Relaxed structures: In6Se3S2

One point defect at a time was put into In6Se3S2: S vacancy; Se vacancy (6-fold site). The perfect cell has 33 atoms. Its lattice was held, and the atoms relaxed.

In6Se3S2 (C2/m), relaxed in r2SCAN:
{"group": "C2/m", "cell": {"a": 6.947, "b": 4.011, "c": 20.495, "beta": 96.49}, "sites": [["In", "4i", 0.094, 0, 0.2807], ["In", "4i", 0.1374, 0.5, 0.9128], ["In", "4i", 0.1836, 0, 0.5519], ["S", "4i", 0.0415, 0.5, 0.6245], ["Se", "2a", 0, 0, 0], ["Se", "4i", 0.2196, 0.5, 0.1579]]}

In6Se3S2 (C2/m), relaxed in PBEsol:
{"group": "C2/m", "cell": {"a": 6.912, "b": 3.99, "c": 19.691, "beta": 96.72}, "sites": [["In", "4i", 0.0926, 0, 0.2773], ["In", "4i", 0.1367, 0.5, 0.9109], ["In", "4i", 0.1844, 0, 0.5535], ["S", "4i", 0.0429, 0.5, 0.6283], ["Se", "2a", 0, 0, 0], ["Se", "4i", 0.2223, 0.5, 0.1654]]}

A neutral S vacancy in In6Se3S2 (C2/m), 33-atom cell, relaxed in r2SCAN:
32
Lattice="0 6.9474 0 -6.0166 -3.4737 0 -2.0055 1.1579 20.3638" pbc="T T T"
Se -3.997 -0.02 0.223
Se -6.027 3.479 0.221
Se -1.981 3.472 0.223
In -6.01 -1.163 1.949
In -1.998 5.786 1.949
In -4.004 2.312 2.011
Se -6.084 1.109 3.468
Se -1.922 1.109 3.476
Se -4.002 4.714 3.468
In -4.02 0.311 5.77
In -5.78 3.337 5.752
In -2.28 3.326 5.77
S -6.022 -1.154 7.337
S -2.012 5.793 7.337
In -5.895 1.237 8.769
In -2.137 1.234 8.773
In -4.019 4.487 8.769
In -4.018 -0.16 11.058
In -6.161 3.557 11.06
In -1.87 3.56 11.058
S -4.014 2.318 12.216
S -6.02 -1.154 12.779
S -2.01 5.79 12.779
In -2.177 1.257 14.448
In -5.855 1.261 14.455
In -4.019 4.44 14.455
Se -4.004 -0.028 17.353
Se -6.029 3.481 17.381
Se -1.978 3.481 17.353
In -3.993 2.305 18.723
In -6.009 -1.15 18.763
In -2.009 5.779 18.763

A neutral S vacancy in In6Se3S2 (C2/m), 33-atom cell, relaxed in PBEsol:
32
Lattice="0 6.9116 0 -5.9856 -3.4558 0 -1.9952 1.1519 19.5561" pbc="T T T"
Se -3.979 0.011 0.141
Se -1.999 3.44 0.141
Se -5.984 3.455 0.141
In -5.983 -1.154 1.856
In -3.988 2.303 1.939
In -1.992 5.758 1.856
Se -6.049 1.11 3.416
Se -1.922 1.11 3.424
Se -3.986 4.684 3.416
In -3.995 0.335 5.585
In -5.723 3.304 5.567
In -2.287 3.292 5.585
S -5.991 -1.15 7.004
S -2 5.763 7.004
In -5.836 1.247 8.423
In -2.137 1.234 8.435
In -3.997 4.431 8.423
In -3.993 -0.189 10.685
In -6.149 3.55 10.689
In -1.833 3.553 10.685
S -3.993 2.306 11.761
S -5.988 -1.156 12.336
S -1.993 5.764 12.336
In -5.808 1.247 14.05
In -2.169 1.252 14.056
In -3.984 4.406 14.05
Se -6.027 3.48 16.438
Se -3.989 -0.048 16.453
Se -1.952 3.478 16.453
In -5.983 -1.156 17.937
In -3.992 2.305 17.87
In -1.991 5.76 17.937

A neutral Se vacancy (6-fold site) in In6Se3S2 (C2/m), 33-atom cell, relaxed in r2SCAN:
{"group": "C2/m", "cell": {"a": 6.947, "b": 12.033, "c": 20.495, "beta": 96.49}, "sites": [["In", "4i", 0.0978, 0, 0.2754], ["In", "4i", 0.184, 0.5, 0.9183], ["In", "4i", 0.1851, 0, 0.556], ["In", "8j", 0.0946, 0.3319, 0.2804], ["In", "8j", 0.1208, 0.147, 0.9157], ["In", "8j", 0.185, 0.3339, 0.5551], ["S", "4i", 0.0399, 0.5, 0.6342], ["S", "8j", 0.0475, 0.1743, 0.6343], ["Se", "4g", 0, 0.3322, 0], ["Se", "4i", 0.2259, 0.5, 0.2098], ["Se", "8j", 0.2451, 0.1734, 0.207]]}

A neutral Se vacancy (6-fold site) in In6Se3S2 (C2/m), 33-atom cell, relaxed in PBEsol:
{"group": "C2/m", "cell": {"a": 6.912, "b": 11.971, "c": 19.691, "beta": 96.72}, "sites": [["In", "4i", 0.0897, 0, 0.27], ["In", "4i", 0.1811, 0.5, 0.9168], ["In", "4i", 0.1852, 0, 0.5571], ["In", "8j", 0.0902, 0.3332, 0.2735], ["In", "8j", 0.1178, 0.145, 0.9169], ["In", "8j", 0.1861, 0.3338, 0.5568], ["S", "4i", 0.0407, 0.5, 0.6367], ["S", "8j", 0.0496, 0.1705, 0.6368], ["Se", "4g", 0, 0.3329, 0], ["Se", "4i", 0.2158, 0.5, 0.1931], ["Se", "8j", 0.2372, 0.1738, 0.1929]]}
